Computed properties of Ru2RhCo (P2/m)

The starting structure is that of Rh (Fm-3m), with 1/2 of the Rh replaced by Ru and 1/4 of the Rh replaced by Co in one ordered arrangement.

Method
The geometry is from LDA (Quantum ESPRESSO, 45 Ry cutoff) under symmetry constraints. Values from the machine-learned potential MACE-MPA-0 and rVV10 (VASP) follow a separate relaxation.

Computing times, on virtual CPUs of a shared server
Method | k-points | One run
LDA (Quantum ESPRESSO) | 9×15×9 | 2.6 min on 8 CPUs
rVV10 (VASP) | 9×15×9 | not given
MACE-MPA-0 | n/a | under 1 s on 1 CPU
One run is the wall time to compute the 4-atom cell from scratch, at fixed geometry with those k-points, plus any analysis of its bands, orbitals and charges, which differs between methods.

The density of states is a broadened average over interpolated bands, and can be 20% or more from the value at the Fermi level itself. The properties listed below are for a state with no moment on Co. The Fermi velocity is from interpolated bands, which at times puts it 10 to 20% too low. The k-mesh alone can make changes of about 3% in the density of states, so its trend here is hardly resolved.

Structure
data_Ru2RhCo
_symmetry_space_group_name_H-M 'P2/m'
_symmetry_Int_Tables_number 10
_cell_length_a 4.478
_cell_length_b 2.607
_cell_length_c 4.499
_cell_angle_alpha 90
_cell_angle_beta 109.26
_cell_angle_gamma 90
loop_
_atom_site_label
_atom_site_fract_x
_atom_site_fract_y
_atom_site_fract_z
Co1 0.5 0.5 0
Ru1 0 0.5 0.5
Ru2 0.5 0 0.5
Rh1 0 0 0

Stability
At 0 K, MACE-MPA-0 finds no imaginary vibration in a supercell of 64 atoms. In LDA it is unstable against its elements.

Properties
Formation energy (eV/atom): LDA gives 0.140, MACE-MPA-0 gives 0.155, rVV10 gives 0.140
Volume per atom (Å³): LDA gives 12.39, MACE-MPA-0 gives 13.42, rVV10 gives 13.46
Bulk modulus (GPa): MACE-MPA-0 gives 271
Density of states at E_F (states/eV per atom): LDA gives 1.12, rVV10 gives 1.31
Mean Fermi velocity (10⁵ m/s): LDA gives 4.6, rVV10 gives 4.1

It has no band gap in LDA, and the states at the Fermi level are mainly Ru d and Co d.